Crystal record: Hf3ZrN2Te2 (P3m1)

Hf3ZrN2Te2 was modelled from Hf3ZrC2Te2 (P3m1) by replacing C by N.

We optimised the atoms and lattice with plane-wave r2SCAN in our DFT code, keeping the symmetry. We then ran RPA@r2SCAN (VASP) on the result. For comparison we relaxed it with PBEsol (our DFT code).

Computing times, on virtual CPUs of a shared AMD EPYC server
Method | k-points | One run
r2SCAN (our DFT code) | 13×13×3 | 90 s on 1 CPU
PBEsol (our DFT code) | 13×13×3 | 61 s on 1 CPU
rSCAN (VASP) | 13×13×3 | not given
MS-B86bl (VASP) | 13×13×3 | not given
HSE06 (our DFT code) | 11×11×3 | 56 s on 8 CPUs
RPA@r2SCAN (VASP) | n/a | not given
One run is the wall time to compute the 8-atom cell from scratch, at fixed geometry with those k-points, plus any analysis of its bands, orbitals and charges, which differs between methods. The RPA's time for a cell covers about twenty starts of its program, on the primitive cell and several k-meshes, which count as one run.

The RPA's numerical error is about 5 meV per atom in a crystal with a clear gap and 15 in one without, or at times three times that, so it doesn't resolve smaller differences. The density of states is a broadened average over interpolated bands, and can be 20% or more from the value at the Fermi level itself.

Property | r2SCAN | PBEsol | RPA@r2SCAN
Formation energy (eV/atom) | −1.157 | −1.186 | −1.099
Volume per atom (Å³) | 17.27 | 16.77 | n/a
Bulk modulus (GPa) | 149 | 156 | n/a
Density of states at E_F (states/eV per atom) | 0.39 | 0.42 | n/a
Shear modulus (GPa) | 80 | 85 | n/a
Debye temperature from elasticity (K) | 347 | 356 | n/a

It has no band gap in r2SCAN, and the states at the Fermi level are mainly Hf d and Zr d. It has none in HSE06 either.

At 0 K, PBEsol finds no imaginary vibration at the zone centre.

{"space_group": "P3m1 (No. 156)", "abc_angstrom": [3.517, 3.517, 12.897], "angles": [90, 90, 120], "sites": [["N", "1c", 0.6667, 0.3333, 0.411], ["N", "1c", 0.6667, 0.3333, 0.9176], ["Zr", "1b", 0.3333, 0.6667, 0.8271], ["Te", "1a", 0, 0, 0.6587], ["Te", "1b", 0.3333, 0.6667, 0.1626], ["Hf", "1a", 0, 0, 0.996], ["Hf", "1a", 0, 0, 0.3272], ["Hf", "1b", 0.3333, 0.6667, 0.4953]]}